Crystal record: Sc2MnRuCo4C2 (I4/mmm)

This crystal was built from ScRuCo2C (P4/mmm) by replacing 50% of the Ru by Fe in an ordered pattern, then replacing Fe by Mn.

The geometry is from r2SCAN (VASP, 520 eV cutoff) under symmetry constraints. Values from PBEsol (VASP) follow a separate relaxation.

Computing times, on virtual CPUs of a shared Intel Xeon server
Method | k-points | One run
r2SCAN (VASP) | 7×7×7 | not given
PBEsol (VASP) | 7×7×7 | not given
PBEsol+DMFT (w2dynamics) | 8×8×8 | 13 min on 8 CPUs
One run is the wall time to compute the 10-atom cell from scratch, at fixed geometry with those k-points, plus any analysis of its bands, orbitals and charges, which differs between methods. DMFT's k-points and times are for primitive cells, which can have fewer atoms, and one run covers its bands and all the iterations of its loop.

r2SCAN tends to overstate a metal's moments. The formation energy's elemental references include diamond-cubic C and antiferromagnetic fcc Mn. Bulk Sc2MnRuCo4C2 was computed with parallel spins. At its relaxed geometry under PBEsol, one antiparallel start ends within 15 meV per magnetic atom, so the true order is left open. That test may not hold for r2SCAN, which finds much larger moments.

Method | Formation energy (eV/atom) | Spin moment per atom (μB) | Volume per atom (Å³)
r2SCAN | −0.243 | 0.53 | 11.81
PBEsol | −0.323 | 0.29 | 11.22

It has no band gap in r2SCAN, and the states at the Fermi level are mainly Co d and Mn d. Dynamical mean-field theory (PBEsol+DMFT in w2dynamics; U = 7.3 eV and J = 0.88 eV on Co d; U = 6 eV and J = 0.76 eV on Mn d; U = 4.7 eV and J = 0.62 eV on Ru d) describes the paramagnet at 600 K. Such results depend on U and J. The paramagnet is a bad metal, in which d electrons of Mn scatter too strongly to form quasiparticles, so it has no mass enhancement. It has unscreened d moments of up to 1.8 μB.

At 0 K, the machine-learned potential PET-OMat-S finds no imaginary vibration in a supercell of 80 atoms.

The crystal is tetragonal (I4/mmm). Its primitive cell in JSON:
{"lattice_angstrom": [[-3.8723, 3.8723, 0.0], [-3.8723, -3.8723, 0.0], [3.8723, 0.0, 3.937]], "species": ["C", "C", "Sc", "Sc", "Co", "Co", "Co", "Co", "Mn", "Ru"], "fractional": [[0.2449, 0.7449, 0.4898], [0.7551, 0.2551, 0.5102], [0.0, 0.0, 0.0], [0.5, 0.5, 0.0], [0.5, 0.0, 0.5], [0.0, 0.5, 0.5], [0.0, 0.0, 0.5], [0.5, 0.5, 0.5], [0.0, 0.5, 0.0], [0.5, 0.0, 0.0]]}